Relaxed structures: Sn2Ge3Se4Te

In Sn2Ge3Se4Te, every Ge atom was replaced by Cd, Hg or Pb. Each began in the structure of Sn2Ge3Se4Te, and the atoms and the lattice relaxed within its symmetry.

Sn2Cd3Se4Te (I4mm), held on the lattice of Sn2Ge3Se4Te, relaxed in LDA (VASP):
{"group": "I4mm", "cell": {"a": 4.073, "c": 29.053}, "sites": [["Cd", "2a", 0, 0, 0.0028], ["Cd", "2a", 0, 0, 0.1946], ["Cd", "2a", 0, 0, 0.5957], ["Se", "2a", 0, 0, 0.0966], ["Se", "2a", 0, 0, 0.3008], ["Se", "2a", 0, 0, 0.5022], ["Se", "2a", 0, 0, 0.905], ["Sn", "2a", 0, 0, 0.4029], ["Sn", "2a", 0, 0, 0.8028], ["Te", "2a", 0, 0, 0.6966]]}
